Relaxed structures: In6GaSb

In In6GaSb, every In atom was replaced by Mg, Zn, Ag or Tl. Each began in the structure of In6GaSb, and the atoms and the lattice relaxed within its symmetry.

Mg6GaSb (P-6m2), held on the lattice of In6GaSb, relaxed in PBE (VASP):
{"group": "P-6m2", "cell": {"a": 6.66, "c": 5.608}, "sites": [["Ga", "1e", "2/3", "1/3", 0], ["Mg", "3j", 0.1658, 0.3315, 0], ["Mg", "3k", 0.3408, 0.1704, 0.5], ["Sb", "1d", "1/3", "2/3", 0.5]]}
